Relaxed structures: IrO2

One point defect at a time was put into strained IrO2: Ir vacancy; H interstitial. The perfect cell has 24 atoms. Its lattice was held, and the atoms relaxed.

A neutral Ir vacancy in IrO2 (P42/mnm), under +0.75% of biaxial strain in the (001) plane, 24-atom cell, relaxed in PBEsol (VASP):
{"group": "Immm", "cell": {"a": 6.39, "b": 6.39, "c": 12.596}, "sites": [["Ir", "2b", 0, 0.5, 0.5], ["Ir", "4i", 0, 0, 0.1273], ["Ir", "4i", 0, 0, 0.3801], ["Ir", "4j", 0, 0.5, 0.246], ["O", "4e", 0.1903, 0, 0], ["O", "4f", 0.1873, 0, 0.5], ["O", "8l", 0, 0.2953, 0.1337], ["O", "8l", 0, 0.3081, 0.3741], ["O", "8m", 0.1908, 0, 0.2527]]}

A neutral H interstitial in IrO2 (P42/mnm), under +0.75% of biaxial strain in the (001) plane, 24-atom cell, relaxed in PBEsol (VASP):
25
Lattice="4.5184 -4.5184 0 4.5184 4.5184 0 -4.5184 0 6.2979" pbc="T T T"
O 5.855 -3.165 0.002
O 3.146 3.016 0.006
Ir 4.511 4.432 0.001
O 3.628 -3.781 1.574
Ir 2.265 -2.383 1.574
O 0.948 -0.893 1.574
O 5.387 -0.876 1.574
H 2.622 -0.067 1.574
O 3.397 0.592 1.574
Ir 2.192 2.242 1.574
Ir -0.007 -0.086 3.148
O 1.336 1.353 3.147
O 3.146 3.016 3.143
O 1.35 -3.188 3.153
O 3.16 -1.534 3.16
Ir 4.514 -0.103 3.178
Ir 2.253 -2.354 4.727
O 0.916 -0.912 4.707
O -0.906 0.744 4.72
O 3.612 0.744 4.727
Ir 2.253 2.165 4.719
O 0.916 3.606 4.74
O -1.358 -1.534 6.287
Ir -0.005 -0.103 6.269
O 1.35 1.33 6.294
